NaTa3O8 (Pmmn)

The starting structure is that of NaNb3O8 (Pmmn), with Nb replaced by Ta.

PBEsol: plane-wave DFT (VASP), gave the structure
HSE06@PBE: hybrid DFT (GPAW), at the PBEsol geometry
SevenNet-0+D3(BJ): machine-learned potential, relaxed for itself
SCAN: meta-GGA DFT (VASP), at the PBEsol geometry

Property | Method and value
Band gap (eV) | PBEsol gives 3.12, HSE06@PBE gives 5.06, SCAN gives 3.59
Formation energy (eV/atom) | PBEsol gives −2.793, SevenNet-0+D3(BJ) gives −2.775
Volume per atom (Å³) | PBEsol gives 14.28, SevenNet-0+D3(BJ) gives 14.30
Mean static permittivity | PBEsol gives 12.8
Bulk modulus (GPa) | PBEsol gives 68, SevenNet-0+D3(BJ) gives 65
Harmonic-mean electron mass (m_e) | PBEsol gives 1.051, SCAN gives 1.074
Mean electronic permittivity | PBEsol gives 3.90
Shear modulus (GPa) | PBEsol gives 26, SevenNet-0+D3(BJ) gives 25

In PBEsol the gap is nearly direct; the valence edge is mainly O p; the conduction edge is mainly Ta d.

At 0 K, PBEsol finds no imaginary vibration at the zone centre.

Orthorhombic, Pmmn (No. 59, origin choice 1), with a = 3.798 Å, b = 8.765 Å, c = 10.296 Å
O 4e (0, 0.171, 0.8745), 4e (0, 0.159, 0.5933), 4e (0, 0.159, 0.3072), 2b (1/2, 0, 0.4250), 2b (1/2, 0, 0.1612)
Na 2b (0, 1/2, 0.0654)
Ta 2a (0, 0, 0.4777), 4e (0, 0.305, 0.7457)

Na has 5 O at 2.33 to 2.50 Å.

Computing times, on virtual CPUs of a shared server
Method | k-points | One run
PBEsol (VASP) | 5×2×2 | not given
SCAN (VASP) | 5×2×2 | not given
HSE06@PBE (GPAW) | 3×1×1 | 69 s on 6 CPUs
SevenNet-0+D3(BJ) | n/a | under 1 s on 1 CPU
One run is the wall time to compute the 24-atom cell from scratch, at fixed geometry with those k-points, plus any analysis of its bands, orbitals and charges, which differs between methods.